Relaxed structures: Li2ZnSnS4

A uniaxial stress strained Li2ZnSnS4 along [100]. Positive strain is tensile. The atoms and the rest of the lattice relaxed, so that the only stress is the imposed one.

Li2ZnSnS4 (I-42m), relaxed in r2SCAN (VASP):
{"group": "I-42m", "cell": {"a": 5.421, "c": 11.5}, "sites": [["Li", "4d", 0, 0.5, 0.25], ["S", "8i", 0.2451, 0.2451, 0.8771], ["Sn", "2b", 0, 0, 0.5], ["Zn", "2a", 0, 0, 0]]}

Li2ZnSnS4 (I-42m), relaxed in LDA (SIESTA):
{"group": "I-42m", "cell": {"a": 5.357, "c": 11.211}, "sites": [["Li", "4d", 0, 0.5, 0.25], ["S", "8i", 0.2413, 0.2413, 0.8735], ["Sn", "2b", 0, 0, 0.5], ["Zn", "2a", 0, 0, 0]]}

Li2ZnSnS4 (I-42m), -1.5% uniaxial strain along [100], relaxed in PBE (ABINIT):
{"group": "I222", "cell": {"a": 5.391, "b": 5.519, "c": 11.612}, "sites": [["Li", "4j", 0, 0.5, 0.2504], ["S", "8k", 0.2444, 0.2454, 0.8766], ["Sn", "2c", 0, 0, 0.5], ["Zn", "2a", 0, 0, 0]]}

Li2ZnSnS4 (I-42m), -1.5% uniaxial strain along [100], relaxed in r2SCAN (VASP):
{"group": "I222", "cell": {"a": 5.34, "b": 5.471, "c": 11.539}, "sites": [["Li", "4j", 0, 0.5, 0.2506], ["S", "8k", 0.2443, 0.2455, 0.8771], ["Sn", "2c", 0, 0, 0.5], ["Zn", "2a", 0, 0, 0]]}

Li2ZnSnS4 (I-42m), -1.5% uniaxial strain along [100], relaxed in LDA (SIESTA):
{"group": "I222", "cell": {"a": 5.277, "b": 5.404, "c": 11.257}, "sites": [["Li", "4j", 0, 0.5, 0.2506], ["S", "8k", 0.2404, 0.2419, 0.8736], ["Sn", "2c", 0, 0, 0.5], ["Zn", "2a", 0, 0, 0]]}

Li2ZnSnS4 (I-42m), -0.75% uniaxial strain along [100], relaxed in PBE (ABINIT):
{"group": "I222", "cell": {"a": 5.432, "b": 5.495, "c": 11.588}, "sites": [["Li", "4j", 0, 0.5, 0.2502], ["S", "8k", 0.2446, 0.2452, 0.8766], ["Sn", "2c", 0, 0, 0.5], ["Zn", "2a", 0, 0, 0]]}

Li2ZnSnS4 (I-42m), -0.75% uniaxial strain along [100], relaxed in r2SCAN (VASP):
{"group": "I222", "cell": {"a": 5.381, "b": 5.446, "c": 11.519}, "sites": [["Li", "4j", 0, 0.5, 0.2502], ["S", "8k", 0.2447, 0.2453, 0.8771], ["Sn", "2c", 0, 0, 0.5], ["Zn", "2a", 0, 0, 0]]}

Li2ZnSnS4 (I-42m), -0.75% uniaxial strain along [100], relaxed in LDA (SIESTA):
{"group": "I222", "cell": {"a": 5.317, "b": 5.381, "c": 11.233}, "sites": [["Li", "4j", 0, 0.5, 0.2503], ["S", "8k", 0.2408, 0.2416, 0.8735], ["Sn", "2c", 0, 0, 0.5], ["Zn", "2a", 0, 0, 0]]}

Li2ZnSnS4 (I-42m), +0.75% uniaxial strain along [100], relaxed in PBE (ABINIT):
{"group": "I222", "cell": {"a": 5.449, "b": 5.514, "c": 11.542}, "sites": [["Li", "4j", 0, 0.5, 0.2502], ["S", "8k", 0.2447, 0.2454, 0.1235], ["Sn", "2c", 0, 0, 0.5], ["Zn", "2a", 0, 0, 0]]}

Li2ZnSnS4 (I-42m), +0.75% uniaxial strain along [100], relaxed in r2SCAN (VASP):
{"group": "I222", "cell": {"a": 5.396, "b": 5.462, "c": 11.483}, "sites": [["Li", "4j", 0, 0.5, 0.2502], ["S", "8k", 0.2448, 0.2454, 0.1229], ["Sn", "2c", 0, 0, 0.5], ["Zn", "2a", 0, 0, 0]]}

Li2ZnSnS4 (I-42m), +0.75% uniaxial strain along [100], relaxed in LDA (SIESTA):
{"group": "I222", "cell": {"a": 5.333, "b": 5.397, "c": 11.189}, "sites": [["Li", "4j", 0, 0.5, 0.2503], ["S", "8k", 0.2409, 0.2417, 0.1266], ["Sn", "2c", 0, 0, 0.5], ["Zn", "2a", 0, 0, 0]]}

Li2ZnSnS4 (I-42m), +1.5% uniaxial strain along [100], relaxed in PBE (ABINIT):
{"group": "I222", "cell": {"a": 5.426, "b": 5.555, "c": 11.526}, "sites": [["Li", "4j", 0, 0.5, 0.2505], ["S", "8k", 0.2446, 0.2457, 0.1235], ["Sn", "2c", 0, 0, 0.5], ["Zn", "2a", 0, 0, 0]]}

Li2ZnSnS4 (I-42m), +1.5% uniaxial strain along [100], relaxed in r2SCAN (VASP):
{"group": "I222", "cell": {"a": 5.37, "b": 5.503, "c": 11.467}, "sites": [["Li", "4j", 0, 0.5, 0.2505], ["S", "8k", 0.2446, 0.2458, 0.1229], ["Sn", "2c", 0, 0, 0.5], ["Zn", "2a", 0, 0, 0]]}

Li2ZnSnS4 (I-42m), +1.5% uniaxial strain along [100], relaxed in LDA (SIESTA):
{"group": "I222", "cell": {"a": 5.308, "b": 5.437, "c": 11.17}, "sites": [["Li", "4j", 0, 0.5, 0.2507], ["S", "8k", 0.2405, 0.2422, 0.1266], ["Sn", "2c", 0, 0, 0.5], ["Zn", "2a", 0, 0, 0]]}

Li2ZnSnS4 (I-42m), +1.5% uniaxial strain along [100], other dimensions held, relaxed in PBE (ABINIT):
{"group": "I222", "cell": {"a": 5.473, "b": 5.555, "c": 11.561}, "sites": [["Li", "4j", 0, 0.5, 0.2503], ["S", "8k", 0.2451, 0.2458, 0.123], ["Sn", "2c", 0, 0, 0.5], ["Zn", "2a", 0, 0, 0]]}

Li2ZnSnS4 (I-42m), +1.5% uniaxial strain along [100], other dimensions held, relaxed in r2SCAN (VASP):
{"group": "I222", "cell": {"a": 5.422, "b": 5.503, "c": 11.5}, "sites": [["Li", "4j", 0, 0.5, 0.2503], ["S", "8k", 0.2452, 0.2459, 0.1224], ["Sn", "2c", 0, 0, 0.5], ["Zn", "2a", 0, 0, 0]]}

Li2ZnSnS4 (I-42m), +1.5% uniaxial strain along [100], other dimensions held, relaxed in LDA (SIESTA):
{"group": "I222", "cell": {"a": 5.357, "b": 5.437, "c": 11.211}, "sites": [["Li", "4j", 0, 0.5, 0.2504], ["S", "8k", 0.2411, 0.2421, 0.126], ["Sn", "2c", 0, 0, 0.5], ["Zn", "2a", 0, 0, 0]]}
